Relaxed structures: ScAlN2

Biaxial strain was applied to ScAlN2 in the (001) plane. Positive strain is tensile. The atoms and the rest of the lattice relaxed, so that the only stress is the imposed one.

ScAlN2 (P4/nmm), relaxed in RPBE (VASP):
{"group": "P4/nmm", "origin": 2, "cell": {"a": 3.118, "c": 8.534}, "sites": [["Al", "2c", 0.25, 0.25, 0.6172], ["N", "2c", 0.25, 0.25, 0.3892], ["N", "2c", 0.25, 0.25, 0.8604], ["Sc", "2c", 0.25, 0.25, 0.1373]]}

ScAlN2 (P4/nmm), +0.8% biaxial strain in the (001) plane, relaxed in r2SCAN (VASP):
{"group": "P4/nmm", "origin": 2, "cell": {"a": 3.106, "c": 8.397}, "sites": [["Al", "2c", 0.25, 0.25, 0.6176], ["N", "2c", 0.25, 0.25, 0.3894], ["N", "2c", 0.25, 0.25, 0.8601], ["Sc", "2c", 0.25, 0.25, 0.1369]]}

ScAlN2 (P4/nmm), +0.8% biaxial strain in the (001) plane, relaxed in PBEsol (Quantum ESPRESSO):
{"group": "P4/nmm", "origin": 2, "cell": {"a": 3.088, "c": 8.376}, "sites": [["Al", "2c", 0.25, 0.25, 0.6186], ["N", "2c", 0.25, 0.25, 0.3882], ["N", "2c", 0.25, 0.25, 0.8625], ["Sc", "2c", 0.25, 0.25, 0.1355]]}

ScAlN2 (P4/nmm), +0.8% biaxial strain in the (001) plane, relaxed in RPBE (VASP):
{"group": "P4/nmm", "origin": 2, "cell": {"a": 3.143, "c": 8.486}, "sites": [["Al", "2c", 0.25, 0.25, 0.6176], ["N", "2c", 0.25, 0.25, 0.3894], ["N", "2c", 0.25, 0.25, 0.8603], ["Sc", "2c", 0.25, 0.25, 0.1373]]}

ScAlN2 (P4/nmm), +1.6% biaxial strain in the (001) plane, relaxed in r2SCAN (VASP):
{"group": "P4/nmm", "origin": 2, "cell": {"a": 3.131, "c": 8.356}, "sites": [["Al", "2c", 0.25, 0.25, 0.6179], ["N", "2c", 0.25, 0.25, 0.3896], ["N", "2c", 0.25, 0.25, 0.86], ["Sc", "2c", 0.25, 0.25, 0.1368]]}

ScAlN2 (P4/nmm), +1.6% biaxial strain in the (001) plane, relaxed in PBEsol (Quantum ESPRESSO):
{"group": "P4/nmm", "origin": 2, "cell": {"a": 3.113, "c": 8.336}, "sites": [["Al", "2c", 0.25, 0.25, 0.619], ["N", "2c", 0.25, 0.25, 0.3884], ["N", "2c", 0.25, 0.25, 0.8624], ["Sc", "2c", 0.25, 0.25, 0.1355]]}

ScAlN2 (P4/nmm), +1.6% biaxial strain in the (001) plane, relaxed in RPBE (VASP):
{"group": "P4/nmm", "origin": 2, "cell": {"a": 3.167, "c": 8.441}, "sites": [["Al", "2c", 0.25, 0.25, 0.618], ["N", "2c", 0.25, 0.25, 0.3895], ["N", "2c", 0.25, 0.25, 0.8602], ["Sc", "2c", 0.25, 0.25, 0.1373]]}

ScAlN2 (P4/nmm), +2.4% biaxial strain in the (001) plane, relaxed in r2SCAN (VASP):
{"group": "P4/nmm", "origin": 2, "cell": {"a": 3.155, "c": 8.317}, "sites": [["Al", "2c", 0.25, 0.25, 0.6182], ["N", "2c", 0.25, 0.25, 0.3896], ["N", "2c", 0.25, 0.25, 0.8598], ["Sc", "2c", 0.25, 0.25, 0.1368]]}

ScAlN2 (P4/nmm), +2.4% biaxial strain in the (001) plane, relaxed in PBEsol (Quantum ESPRESSO):
{"group": "P4/nmm", "origin": 2, "cell": {"a": 3.137, "c": 8.297}, "sites": [["Al", "2c", 0.25, 0.25, 0.6193], ["N", "2c", 0.25, 0.25, 0.3885], ["N", "2c", 0.25, 0.25, 0.8623], ["Sc", "2c", 0.25, 0.25, 0.1355]]}

ScAlN2 (P4/nmm), +2.4% biaxial strain in the (001) plane, relaxed in RPBE (VASP):
{"group": "P4/nmm", "origin": 2, "cell": {"a": 3.192, "c": 8.398}, "sites": [["Al", "2c", 0.25, 0.25, 0.6184], ["N", "2c", 0.25, 0.25, 0.3896], ["N", "2c", 0.25, 0.25, 0.8602], ["Sc", "2c", 0.25, 0.25, 0.1372]]}

ScAlN2 (P4/nmm), +2.4% biaxial strain in the (001) plane, other dimensions held, relaxed in r2SCAN (VASP):
{"group": "P4/nmm", "origin": 2, "cell": {"a": 3.155, "c": 8.44}, "sites": [["Al", "2c", 0.25, 0.25, 0.6174], ["N", "2c", 0.25, 0.25, 0.3899], ["N", "2c", 0.25, 0.25, 0.8591], ["Sc", "2c", 0.25, 0.25, 0.1379]]}

ScAlN2 (P4/nmm), +2.4% biaxial strain in the (001) plane, other dimensions held, relaxed in PBEsol (Quantum ESPRESSO):
{"group": "P4/nmm", "origin": 2, "cell": {"a": 3.137, "c": 8.419}, "sites": [["Al", "2c", 0.25, 0.25, 0.6185], ["N", "2c", 0.25, 0.25, 0.3886], ["N", "2c", 0.25, 0.25, 0.8617], ["Sc", "2c", 0.25, 0.25, 0.1363]]}

ScAlN2 (P4/nmm), +2.4% biaxial strain in the (001) plane, other dimensions held, relaxed in RPBE (VASP):
{"group": "P4/nmm", "origin": 2, "cell": {"a": 3.192, "c": 8.534}, "sites": [["Al", "2c", 0.25, 0.25, 0.6174], ["N", "2c", 0.25, 0.25, 0.3899], ["N", "2c", 0.25, 0.25, 0.8592], ["Sc", "2c", 0.25, 0.25, 0.1386]]}
